Crystal record: CdMnSeTe (I-4m2)

CdMnSeTe was derived from CdZnSeTe (Pmm2; itself made from CdTe by substitution) by rearranging the Se and Te atoms into a pattern of space group Imm2, then replacing Zn by Mn.

Method
VASP relaxed the cell in PBE, with PBE PAW potentials (Mn_pv, Se, Cd, Te), a 500 eV cutoff, Gaussian smearing of 0.02 eV. A copy was also relaxed with the machine-learned potential MACE-MPA-0.

Computing times, on virtual CPUs of a shared server
Method | k-points | One run
PBE (VASP) | 3×3×3 | 5.5 min on 8 CPUs
MACE-MPA-0 | n/a | under 1 s on 1 CPU
One run is the wall time to compute the 16-atom cell from scratch, at fixed geometry with those k-points, plus any analysis of its bands, orbitals and charges, which differs between methods.

Spin-orbit coupling is left out of the properties listed below, though the crystal holds Te. The formation energy's elemental references include antiferromagnetic fcc Mn. Bulk CdMnSeTe was computed with parallel spins. At its relaxed geometry under PBE, one antiparallel start ends about 105 meV per magnetic atom lower, so the moment, gap and stability given are not the ground state's.

Structure
The crystal is tetragonal (I-4m2). Its primitive cell in POSCAR format:
CdMnSeTe
1.0
8.8909 0 0
4.4454 4.4454 -6.2152
-4.4454 4.4454 6.2152
Mn Se Te Cd
4 4 4 4
Direct
0.0144 0.0144 0.0144
0.0144 0.4856 0.4856
0.4856 0.0144 0.0144
0.4856 0.4856 0.4856
0.1313 0.1182 0.8809
0.1313 0.6191 0.3818
0.6191 0.1313 0.3687
0.1182 0.1313 0.3687
0.637 0.1118 0.8858
0.637 0.6142 0.3882
0.6142 0.637 0.863
0.1118 0.637 0.863
0 0 0.5
0.0064 0.4936 0.0064
0.4936 0.0064 0.4936
0.5 0.5 0

Properties
Property | PBE | MACE-MPA-0
Band gap (eV) | 0.07 | n/a
Formation energy (eV/atom) | −0.379 | −0.419
Spin moment per atom (μB) | 1.25 | n/a
Volume per atom (Å³) | 30.71 | 31.33

The PBE gap is so narrow that the bands may be crossed or inverted.

Stability
At 0 K, MACE-MPA-0 finds no imaginary vibration at the zone centre.